Relaxed structures: Ni2InSb

Films of Ni2InSb with (100) faces were cut to different thicknesses. Each has the bulk's composition, and bare surfaces. Indices refer to the conventional cell of the ordered crystal (Pmn21). The in-plane lattice was held at the bulk's, and all atoms relaxed.

The (100) surface of Ni2InSb (Pmn21), 3.8 Å film, relaxed in PBEsol (VASP):
8
Lattice="6.1159 0 0 0 5.4713 0 0 0 14.9198" pbc="T T F"
Sb 2.524 0 5.873
In 0.151 2.735 6.549
Ni 4.225 1.319 7.106
Ni 4.225 4.152 7.105
Ni 1.891 1.417 7.814
Ni 1.891 4.054 7.814
In 5.965 0 8.371
Sb 3.592 2.736 9.047
